Relaxed structures: SrCaTi2O6

One point defect at a time was put into SrCaTi2O6: O vacancy (site 2 of 2); Ca vacancy; Ti vacancy. The perfect cell has 40 atoms. Its lattice was held, and the atoms relaxed.

A neutral Ca vacancy in SrCaTi2O6 (I-42m), 40-atom cell, spin-polarized, relaxed in r2SCAN (VASP):
{"group": "I-4m2", "cell": {"a": 7.697, "c": 15.683}, "sites": [["Ca", "2b", 0, 0, 0.5], ["Ca", "2c", 0, 0.5, 0.25], ["Ca", "2d", 0, 0.5, 0.75], ["O", "8g", 0.2371, 0.2371, 0.5], ["O", "8h", 0.2414, 0.2586, 0.75], ["O", "8i", 0, 0.2132, 0.6228], ["O", "8i", 0, 0.2309, 0.1283], ["O", "8i", 0, 0.2812, 0.3672], ["O", "8i", 0, 0.2892, 0.8724], ["Sr", "4e", 0, 0, 0.2501], ["Sr", "4f", 0, 0.5, 0.0026], ["Ti", "16j", 0.2472, 0.249, 0.8762]]}

A neutral Ti vacancy in SrCaTi2O6 (I-42m), 40-atom cell, spin-polarized, relaxed in PBEsol (VASP):
{"group": "I-4", "cell": {"a": 7.655, "c": 15.627}, "sites": [["Ca", "8g", 0.2278, 0.7626, 0.3806], ["O", "4e", 0, 0, 0.1225], ["O", "4e", 0, 0, 0.3661], ["O", "4f", 0, 0.5, 0.1258], ["O", "4f", 0, 0.5, 0.6256], ["O", "8g", 0.038, 0.2595, 0.505], ["O", "8g", 0.043, 0.2493, 0.0056], ["O", "8g", 0.0498, 0.749, 0.2523], ["O", "8g", 0.0502, 0.7484, 0.7586], ["Sr", "8g", 0.2393, 0.7574, 0.6212], ["Ti", "2a", 0, 0, 0], ["Ti", "2c", 0, 0.5, 0.25], ["Ti", "2d", 0, 0.5, 0.75], ["Ti", "4e", 0, 0, 0.2465], ["Ti", "4f", 0, 0.5, 0.5005]]}
